Relaxed structures: YLuSi2O7

Biaxial strain was applied to YLuSi2O7 in the (100) plane. Positive strain is tensile. Indices refer to the conventional cell of the ordered crystal (C2/m). The atoms and the rest of the lattice relaxed, so that the only stress is the imposed one.

YLuSi2O7 (C2/m), -0.5% biaxial strain in the (100) plane, relaxed in r2SCAN (VASP):
{"group": "C2/m", "cell": {"a": 10.51, "b": 8.867, "c": 6.796, "beta": 117.55}, "sites": [["Lu", "4g", 0, 0.3078, 0], ["O", "4i", 0.142, 0, 0.5249], ["O", "4i", 0.1426, 0.5, 0.0242], ["O", "4i", 0.2437, 0.5, 0.7433], ["O", "8j", 0.1114, 0.1507, 0.8803], ["O", "8j", 0.1117, 0.3491, 0.3688], ["Si", "4i", 0.2062, 0.5, 0.4824], ["Si", "4i", 0.2076, 0, 0.9912], ["Y", "4h", 0, 0.1955, 0.5]]}

YLuSi2O7 (C2/m), -0.5% biaxial strain in the (100) plane, relaxed in PBEsol (VASP):
{"group": "C2/m", "cell": {"a": 10.501, "b": 8.848, "c": 6.768, "beta": 117.39}, "sites": [["Lu", "4g", 0, 0.3079, 0], ["O", "4i", 0.1414, 0, 0.5275], ["O", "4i", 0.1422, 0.5, 0.0266], ["O", "4i", 0.2441, 0.5, 0.7437], ["O", "8j", 0.1104, 0.152, 0.8785], ["O", "8j", 0.1111, 0.3478, 0.3679], ["Si", "4i", 0.206, 0.5, 0.4806], ["Si", "4i", 0.207, 0, 0.9889], ["Y", "4h", 0, 0.1955, 0.5]]}

YLuSi2O7 (C2/m), -1% biaxial strain in the (100) plane, relaxed in r2SCAN (VASP):
{"group": "C2/m", "cell": {"a": 10.545, "b": 8.823, "c": 6.762, "beta": 117.31}, "sites": [["Lu", "4g", 0, 0.3074, 0], ["O", "4i", 0.142, 0, 0.5254], ["O", "4i", 0.1425, 0.5, 0.0245], ["O", "4i", 0.2437, 0.5, 0.7433], ["O", "8j", 0.112, 0.1511, 0.8802], ["O", "8j", 0.1124, 0.3486, 0.3687], ["Si", "4i", 0.2067, 0.5, 0.4819], ["Si", "4i", 0.2081, 0, 0.9907], ["Y", "4h", 0, 0.1959, 0.5]]}

YLuSi2O7 (C2/m), -1% biaxial strain in the (100) plane, relaxed in PBEsol (VASP):
{"group": "C2/m", "cell": {"a": 10.542, "b": 8.803, "c": 6.734, "beta": 117.13}, "sites": [["Lu", "4g", 0, 0.3075, 0], ["O", "4i", 0.1414, 0, 0.5281], ["O", "4i", 0.1422, 0.5, 0.0269], ["O", "4i", 0.2442, 0.5, 0.7437], ["O", "8j", 0.111, 0.1524, 0.8784], ["O", "8j", 0.1117, 0.3473, 0.3678], ["Si", "4i", 0.2065, 0.5, 0.48], ["Si", "4i", 0.2075, 0, 0.9884], ["Y", "4h", 0, 0.1959, 0.5]]}

YLuSi2O7 (C2/m), -1.5% biaxial strain in the (100) plane, relaxed in r2SCAN (VASP):
{"group": "C2/m", "cell": {"a": 10.581, "b": 8.778, "c": 6.727, "beta": 117.08}, "sites": [["Lu", "4g", 0, 0.307, 0], ["O", "4i", 0.142, 0, 0.5258], ["O", "4i", 0.1425, 0.5, 0.0248], ["O", "4i", 0.2437, 0.5, 0.7433], ["O", "8j", 0.1126, 0.1516, 0.88], ["O", "8j", 0.113, 0.348, 0.3686], ["Si", "4i", 0.2072, 0.5, 0.4813], ["Si", "4i", 0.2086, 0, 0.9901], ["Y", "4h", 0, 0.1964, 0.5]]}

YLuSi2O7 (C2/m), -1.5% biaxial strain in the (100) plane, relaxed in PBEsol (VASP):
{"group": "C2/m", "cell": {"a": 10.58, "b": 8.759, "c": 6.7, "beta": 116.89}, "sites": [["Lu", "4g", 0, 0.3071, 0], ["O", "4i", 0.1415, 0, 0.5286], ["O", "4i", 0.1421, 0.5, 0.0273], ["O", "4i", 0.2441, 0.5, 0.7436], ["O", "8j", 0.1116, 0.1529, 0.8783], ["O", "8j", 0.1124, 0.3467, 0.3678], ["Si", "4i", 0.2071, 0.5, 0.4793], ["Si", "4i", 0.208, 0, 0.9878], ["Y", "4h", 0, 0.1963, 0.5]]}

YLuSi2O7 (C2/m), -1.5% biaxial strain in the (100) plane, other dimensions held, relaxed in r2SCAN (VASP):
{"group": "C2/m", "cell": {"a": 10.44, "b": 8.778, "c": 6.727, "beta": 117.43}, "sites": [["Lu", "4g", 0, 0.3066, 0], ["O", "4i", 0.1405, 0, 0.5246], ["O", "4i", 0.1416, 0.5, 0.025], ["O", "4i", 0.2429, 0.5, 0.743], ["O", "8j", 0.1124, 0.1518, 0.8795], ["O", "8j", 0.1132, 0.3477, 0.3681], ["Si", "4i", 0.2071, 0.5, 0.4815], ["Si", "4i", 0.2084, 0, 0.9901], ["Y", "4h", 0, 0.1971, 0.5]]}

YLuSi2O7 (C2/m), -1.5% biaxial strain in the (100) plane, other dimensions held, relaxed in PBEsol (VASP):
{"group": "C2/m", "cell": {"a": 10.435, "b": 8.759, "c": 6.7, "beta": 117.26}, "sites": [["Lu", "4g", 0, 0.3065, 0], ["O", "4i", 0.1399, 0, 0.5274], ["O", "4i", 0.1411, 0.5, 0.0276], ["O", "4i", 0.2434, 0.5, 0.7435], ["O", "8j", 0.1116, 0.1532, 0.8777], ["O", "8j", 0.1126, 0.3464, 0.3673], ["Si", "4i", 0.207, 0.5, 0.4797], ["Si", "4i", 0.2078, 0, 0.9878], ["Y", "4h", 0, 0.1972, 0.5]]}
